Relaxed structures: ZnTiO3

In ZnTiO3, one Zn atom in 8 was replaced by Cu, Cd or In. All runs used one cell of 40 atoms, in which the atoms and the lattice relaxed.

ZnTiO3 (R3c), relaxed in r2SCAN+rVV10:
{"group": "R3c", "cell": {"a": 5.073, "c": 13.689}, "sites": [["O", "18b", 0.0431, 0.3439, 0.2838], ["Ti", "6a", 0, 0, 0.2207], ["Zn", "6a", 0, 0, 0.0002]]}

Cu substituting for Zn in ZnTiO3 (R3c), 1 in 8, spin-polarized, relaxed in r2SCAN:
40
Lattice="5.0963 2.9788 -4.6149 -5.0422 2.9364 -4.5822 0.0096 5.8594 4.563" pbc="T T T"
Zn 2.57 4.441 -6.89
O 0.689 4.384 -6.21
O -1.581 6.102 -6.212
O 1.025 7.243 -6.216
Ti 0.064 5.914 -5.355
Zn -2.474 7.333 -4.633
O 4.23 4.581 -3.974
O -3.239 2.916 -3.918
O 1.916 2.915 -3.929
O -0.89 4.595 -3.924
O -3.49 5.744 -3.913
O 1.607 5.741 -3.943
O -0.599 7.283 -3.911
O 1.689 9.028 -3.928
O -0.982 10.069 -3.906
Ti -2.513 4.401 -3.058
Ti 2.604 4.419 -3.09
Ti 0.055 8.823 -3.063
Zn 0.028 5.891 -2.333
Zn -2.439 10.289 -2.338
O 0.7 1.509 -1.729
O 3.239 5.858 -1.67
O -1.623 3.132 -1.629
O 1.002 4.287 -1.639
O -1.869 5.842 -1.63
O 0.955 7.539 -1.626
O -4.166 7.562 -1.584
O -1.518 8.656 -1.611
O 3.597 8.713 -1.596
Ti 0.044 2.945 -0.796
Ti 2.592 7.342 -0.768
Ti -2.489 7.344 -0.742
Zn -2.521 4.392 -0.023
Zn 0.043 8.81 -0.035
O 1.638 6.037 0.619
O -0.645 4.358 0.676
O -0.981 7.203 0.669
Ti 0.036 5.878 1.501
Zn 0.017 2.941 2.243
Cu 0.01 5.853 4.409

Cu substituting for Zn in ZnTiO3 (R3c), 1 in 8, spin-polarized, relaxed in PBEsol:
40
Lattice="5.0834 2.9735 -4.6044 -5.0288 2.9292 -4.5724 0.0111 5.8441 4.5511" pbc="T T T"
Zn -2.437 4.422 -6.88
Zn 2.562 4.435 -6.87
O 0.685 4.373 -6.196
O -1.575 6.093 -6.199
O 1.024 7.226 -6.205
Ti 0.067 5.901 -5.334
Zn -2.466 7.312 -4.62
Zn 2.57 7.354 -4.623
O 4.221 4.567 -3.975
O -3.235 2.909 -3.912
O 1.913 2.908 -3.922
O -0.888 4.587 -3.92
O -3.484 5.728 -3.908
O 1.604 5.727 -3.937
O -0.594 7.265 -3.902
O 1.686 9.01 -3.925
O -0.98 10.042 -3.9
Ti 2.602 4.409 -3.078
Ti -2.507 4.389 -3.046
Ti 0.058 8.803 -3.049
Zn 0.028 5.878 -2.321
O 0.699 1.508 -1.738
O 3.231 5.845 -1.673
O -1.618 3.127 -1.629
O 1.002 4.276 -1.641
O -1.868 5.829 -1.631
O -4.158 7.547 -1.584
O 0.955 7.523 -1.624
O -1.512 8.633 -1.611
O 3.589 8.694 -1.601
Ti 0.047 2.935 -0.791
Ti 2.591 7.325 -0.759
Ti -2.482 7.328 -0.733
Zn 0.045 8.788 -0.03
O 1.633 6.021 0.607
O -0.64 4.345 0.67
O -0.981 7.185 0.665
Ti 0.039 5.863 1.5
Zn 0.019 2.933 2.24
Cu 0.007 5.836 4.388

Cu substituting for Zn in ZnTiO3 (R3c), 1 in 8, spin-polarized, relaxed in r2SCAN+rVV10:
40
Lattice="5.0835 2.9696 -4.5914 -5.034 2.9306 -4.5617 0.009 5.8494 4.5443" pbc="T T T"
Zn -2.446 4.42 -6.862
Zn 2.562 4.429 -6.851
O 0.685 4.37 -6.182
O -1.583 6.089 -6.185
O 1.021 7.227 -6.188
Ti 0.06 5.898 -5.324
Zn -2.473 7.318 -4.604
Zn 2.566 7.353 -4.608
O 4.221 4.575 -3.955
O -3.239 2.908 -3.903
O 1.91 2.906 -3.913
O -0.889 4.587 -3.909
O -3.487 5.734 -3.898
O 1.599 5.73 -3.925
O -0.601 7.267 -3.894
O 1.685 9.01 -3.91
O -0.982 10.052 -3.889
Ti 2.596 4.408 -3.069
Ti -2.512 4.391 -3.04
Ti 0.051 8.805 -3.042
Zn 0.025 5.878 -2.313
O 0.698 1.503 -1.724
O 3.23 5.842 -1.662
O -1.623 3.126 -1.625
O 1.001 4.278 -1.634
O -1.867 5.828 -1.624
O -4.161 7.546 -1.582
O 0.948 7.524 -1.619
O -1.516 8.64 -1.605
O 3.59 8.697 -1.586
Ti 0.042 2.937 -0.786
Ti 2.583 7.326 -0.757
Ti -2.489 7.329 -0.735
Zn 0.04 8.793 -0.025
O 1.636 6.027 0.615
O -0.645 4.349 0.67
O -0.983 7.191 0.666
Ti 0.033 5.866 1.499
Zn 0.017 2.935 2.238
Cu 0.007 5.841 4.396

Cd substituting for Zn in ZnTiO3 (R3c), 1 in 8, relaxed in r2SCAN:
{"group": "R3", "cell": {"a": 10.241, "c": 13.756}, "sites": [["Cd", "3a", 0, 0, 0.9884], ["O", "9b", 0.0016, 0.3148, 0.9519], ["O", "9b", 0.0045, 0.6901, 0.4491], ["O", "9b", 0.0071, 0.1878, 0.4504], ["O", "9b", 0.0084, 0.801, 0.9474], ["O", "9b", 0.0139, 0.8554, 0.6179], ["O", "9b", 0.0186, 0.1666, 0.1185], ["O", "9b", 0.1683, 0.1475, 0.2844], ["O", "9b", 0.17, 0.021, 0.7868], ["Ti", "3a", 0, 0, 0.221], ["Ti", "3a", 0, 0, 0.7231], ["Ti", "9b", 0.0063, 0.5031, 0.2206], ["Ti", "9b", 0.1675, 0.336, 0.0545], ["Zn", "3a", 0, 0, 0.5009], ["Zn", "9b", 0.001, 0.5014, 0], ["Zn", "9b", 0.1657, 0.8315, 0.833]]}

Cd substituting for Zn in ZnTiO3 (R3c), 1 in 8, relaxed in PBEsol:
{"group": "R3", "cell": {"a": 10.214, "c": 13.721}, "sites": [["Cd", "3a", 0, 0, 0.988], ["O", "9b", 0.0018, 0.3149, 0.9521], ["O", "9b", 0.0046, 0.6903, 0.4493], ["O", "9b", 0.0071, 0.1879, 0.4506], ["O", "9b", 0.0085, 0.801, 0.9476], ["O", "9b", 0.0142, 0.8556, 0.6182], ["O", "9b", 0.0187, 0.1664, 0.1188], ["O", "9b", 0.1684, 0.1474, 0.2847], ["O", "9b", 0.1701, 0.0212, 0.787], ["Ti", "3a", 0, 0, 0.2206], ["Ti", "3a", 0, 0, 0.7228], ["Ti", "9b", 0.0062, 0.5027, 0.2202], ["Ti", "9b", 0.1675, 0.3359, 0.0541], ["Zn", "3a", 0, 0, 0.5007], ["Zn", "9b", 0.001, 0.5014, 0.9997], ["Zn", "9b", 0.1657, 0.8314, 0.8326]]}

Cd substituting for Zn in ZnTiO3 (R3c), 1 in 8, relaxed in r2SCAN+rVV10:
{"group": "R3", "cell": {"a": 10.221, "c": 13.687}, "sites": [["Cd", "3a", 0, 0, 0.9872], ["O", "9b", 0.002, 0.3151, 0.9522], ["O", "9b", 0.0049, 0.6904, 0.4494], ["O", "9b", 0.0073, 0.1878, 0.4506], ["O", "9b", 0.0085, 0.8007, 0.9479], ["O", "9b", 0.0137, 0.8555, 0.6183], ["O", "9b", 0.0185, 0.1662, 0.1186], ["O", "9b", 0.1685, 0.1475, 0.2846], ["O", "9b", 0.1701, 0.0211, 0.7873], ["Ti", "3a", 0, 0, 0.2204], ["Ti", "3a", 0, 0, 0.7228], ["Ti", "9b", 0.0063, 0.503, 0.2204], ["Ti", "9b", 0.1676, 0.336, 0.0542], ["Zn", "3a", 0, 0, 0.5005], ["Zn", "9b", 0.0011, 0.5015, 0.9995], ["Zn", "9b", 0.1657, 0.8312, 0.8324]]}

In substituting for Zn in ZnTiO3 (R3c), 1 in 8, spin-polarized, relaxed in r2SCAN:
{"group": "R3", "cell": {"a": 10.225, "c": 13.785}, "sites": [["In", "3a", 0, 0, 0.0013], ["O", "9b", 0.0044, 0.3157, 0.9512], ["O", "9b", 0.0055, 0.6889, 0.4508], ["O", "9b", 0.0066, 0.1878, 0.4517], ["O", "9b", 0.0074, 0.8119, 0.9488], ["O", "9b", 0.0157, 0.8555, 0.618], ["O", "9b", 0.0176, 0.1623, 0.1171], ["O", "9b", 0.1703, 0.1504, 0.2858], ["O", "9b", 0.1712, 0.0215, 0.7853], ["Ti", "3a", 0, 0, 0.2215], ["Ti", "3a", 0, 0, 0.7212], ["Ti", "9b", 0.0056, 0.5015, 0.218], ["Ti", "9b", 0.1691, 0.8274, 0.0518], ["Zn", "3a", 0, 0, 0.5033], ["Zn", "9b", 0.1669, 0.3357, 0.3329], ["Zn", "9b", 0.1669, 0.833, 0.8317]]}

In substituting for Zn in ZnTiO3 (R3c), 1 in 8, spin-polarized, relaxed in PBEsol:
{"group": "R3", "cell": {"a": 10.199, "c": 13.749}, "sites": [["In", "3a", 0, 0, 0.0001], ["O", "9b", 0.0045, 0.3155, 0.9518], ["O", "9b", 0.0054, 0.6891, 0.4511], ["O", "9b", 0.0066, 0.188, 0.452], ["O", "9b", 0.0076, 0.8109, 0.9491], ["O", "9b", 0.016, 0.8558, 0.6187], ["O", "9b", 0.0181, 0.1626, 0.1173], ["O", "9b", 0.1699, 0.1501, 0.2859], ["O", "9b", 0.1712, 0.0219, 0.7861], ["Ti", "3a", 0, 0, 0.2204], ["Ti", "3a", 0, 0, 0.7207], ["Ti", "9b", 0.0058, 0.5011, 0.2174], ["Ti", "9b", 0.1689, 0.8273, 0.0511], ["Zn", "3a", 0, 0, 0.5031], ["Zn", "9b", 0.1669, 0.8329, 0.8311], ["Zn", "9b", 0.167, 0.3357, 0.3326]]}

In substituting for Zn in ZnTiO3 (R3c), 1 in 8, spin-polarized, relaxed in r2SCAN+rVV10:
{"group": "R3", "cell": {"a": 10.205, "c": 13.719}, "sites": [["In", "3a", 0, 0, 0.0005], ["O", "9b", 0.0044, 0.3153, 0.9518], ["O", "9b", 0.0058, 0.6892, 0.4511], ["O", "9b", 0.0064, 0.1877, 0.4521], ["O", "9b", 0.0076, 0.8116, 0.9493], ["O", "9b", 0.0154, 0.8555, 0.6185], ["O", "9b", 0.0174, 0.162, 0.1175], ["O", "9b", 0.1701, 0.1504, 0.2859], ["O", "9b", 0.1711, 0.0215, 0.7858], ["Ti", "3a", 0, 0, 0.2208], ["Ti", "3a", 0, 0, 0.721], ["Ti", "9b", 0.006, 0.502, 0.2175], ["Ti", "9b", 0.1692, 0.8278, 0.0511], ["Zn", "3a", 0, 0, 0.5026], ["Zn", "9b", 0.1666, 0.3355, 0.3322], ["Zn", "9b", 0.1668, 0.8328, 0.831]]}
